Relaxed structures: Al3PAs2

Shear strain was applied to Al3PAs2 between [11-20] and [0001]. The strain is the decrease of the right angle between them, in hundredths of a radian. Indices refer to the conventional cell of the ordered crystal (P3m1). On the cubic axes of the simpler crystal in which P and As aren't told apart, [0001] is of the type <111> and [11-20] is of the type <110>. Only the atoms relaxed in the strained cells.

Al3PAs2 (P3m1), +1.5% shear strain between [11-20] and [0001], relaxed in PBE (VASP):
6
Lattice="1.9994 0.015 3.4631 1.9994 0.015 -3.4631 0.0735 9.7961 0" pbc="T T T"
As 2.017 3.252 -1.154
Al 2.047 5.729 -1.154
Al 0.019 2.382 0
P 4.071 9.821 0
As 2.046 6.581 1.154
Al 2.072 9.061 1.154

Al3PAs2 (P3m1), +3% shear strain between [11-20] and [0001], relaxed in PBE (VASP):
6
Lattice="1.9994 0.03 3.4631 1.9994 0.03 -3.4631 0.1469 9.7961 0" pbc="T T T"
As 2.036 3.267 -1.154
Al 2.094 5.744 -1.154
Al 0.038 2.382 0
P 4.143 9.851 0
As 2.092 6.596 1.154
Al 2.144 9.076 1.154

Al3PAs2 (P3m1), +4.5% shear strain between [11-20] and [0001], relaxed in PBE (VASP):
6
Lattice="1.9994 0.045 3.4631 1.9994 0.045 -3.4631 0.2204 9.7961 0" pbc="T T T"
As 2.054 3.282 -1.154
Al 2.142 5.759 -1.154
Al 0.058 2.381 0
P 4.215 9.881 0
As 2.138 6.612 1.154
Al 2.216 9.091 1.154
